LiFeS2 (C2/m)

This crystal was built from LiVS2 (R-3m) by replacing V by Fe.

We optimised the atoms and lattice with plane-wave PBEsol, keeping the symmetry. For comparison we relaxed it with the machine-learned potential PET-OMat-S.

Computing times, on virtual CPUs of a shared Intel Xeon (Granite Rapids) server
Method | k-points | One run
PBEsol | 12×7×7 | 2.1 min on 4 CPUs
HSE06 | 7×4×4 | 8.1 min on 4 CPUs
PET-OMat-S | n/a | under 1 s on 1 CPU
One run is the wall time to compute the 8-atom cell from scratch, at fixed geometry with those k-points, plus any analysis of its bands, orbitals and charges, which differs between methods.

The relaxed crystal lies within 0.1 Å of the higher symmetry R-3m. In a test of crystals so near a higher symmetry, about one in twenty had stopped over 1 meV per atom short of its minimum. The density of states is a broadened average over interpolated bands, and can be 20% or more from the value at the Fermi level itself. The orbitals' densities at the program's own Fermi level add up to more than the PBEsol density of states. Two such values in three are over 10% too low, and some by half. The formation energy's elemental references include the S8 molecule. Bulk LiFeS2 was computed with one antiparallel order, which can lower its symmetry. At its relaxed geometry under PBEsol, the parallel order ends about 15 meV per magnetic atom lower, so the moment, gap and stability given are not the ground state's.

The crystal is monoclinic, C2/m (No. 12), with a = 5.837 Å, b = 3.382 Å, c = 5.994 Å, β = 109.1°. Its sites are Li 2a (0, 0, 0); S 4i (0.235, 0, 0.706); Fe 2d (0, 1/2, 1/2).

Method | Formation energy (eV/atom) | Volume per atom (Å³) | Bulk modulus (GPa) | Density of states within 0.4 eV of E_F (states/eV per atom)
PBEsol | −0.759 | 13.97 | n/a | 0.74
PET-OMat-S | −0.687 | 14.30 | 81 | n/a

It has no band gap in PBEsol, and the states at the Fermi level are mainly Fe d.

At 0 K, PET-OMat-S finds no imaginary vibration in a supercell of 16 atoms.